Trigonal Hg4Be3Se2Te5 from first principles

Hg4Be3Se2Te5 was built from Hg4Zn3Se2Te5 (R3m; itself made from HgTe by substitution) by replacing Zn by Be.

Structure relaxed by r2SCAN in the program VASP. Relaxed separately: PBEsol (VASP), the machine-learned potential PET-OMAD-S and SOGGA (VASP).

Computing times, on virtual CPUs of a shared Intel Xeon server
Method | k-points | One run
r2SCAN (VASP) | 7×7×7 | 3.9 min on 16 CPUs
PBEsol (VASP) | 7×7×7 | 2.5 min on 4 CPUs
SOGGA (VASP) | 7×7×7 | 2.5 min on 4 CPUs
HSE06 (VASP) | 4×4×4 | 27 min on 16 CPUs
PET-OMAD-S | n/a | under 1 s on 1 CPU
One run is the wall time to compute the 14-atom cell from scratch, at fixed geometry with those k-points, plus any analysis of its bands, orbitals and charges, which differs between methods. Semilocal runs correct the energies, forces and stresses of HSE06 (VASP) for a coarse k-mesh, and a single run's time leaves them out.

A machine-learned potential finds that this structure, once disturbed, distorts and gains at least 16 meV per atom. SOGGA is a GGA for solids, which keeps the gradient expansion to second order.

The crystal is trigonal (R3m). Its primitive cell in POSCAR format:
Hg4Be3Se2Te5
1.0
3.6976 0 2.1348
0 0 4.2697
-1.2325 -24.9898 -2.1348
Be Se Te Hg
3 2 5 4
Direct
0.282 0.282 0.8459
0.5775 0.5775 0.7325
0.7118 0.7118 0.1354
0.2524 0.2524 0.7573
0.1062 0.1062 0.3185
0.9587 0.9587 0.876
0.5455 0.5455 0.6366
0.8249 0.8249 0.4748
0.388 0.388 0.164
0.6795 0.6795 0.0386
0.9955 0.9955 0.9866
0.8616 0.8616 0.5849
0.1409 0.1409 0.4228
0.4253 0.4253 0.2759

Property | Method and value
Formation energy (eV/atom) | r2SCAN gives −0.252, PBEsol gives −0.177, PET-OMAD-S gives −0.183, SOGGA gives −0.145
Volume per atom (Å³) | r2SCAN gives 28.18, PBEsol gives 27.47, PET-OMAD-S gives 27.33, SOGGA gives 27.09
Bulk modulus (GPa) | PET-OMAD-S gives 48

It has no band gap in r2SCAN.

At 0 K, PET-OMAD-S finds a vibration that is very soft or unstable.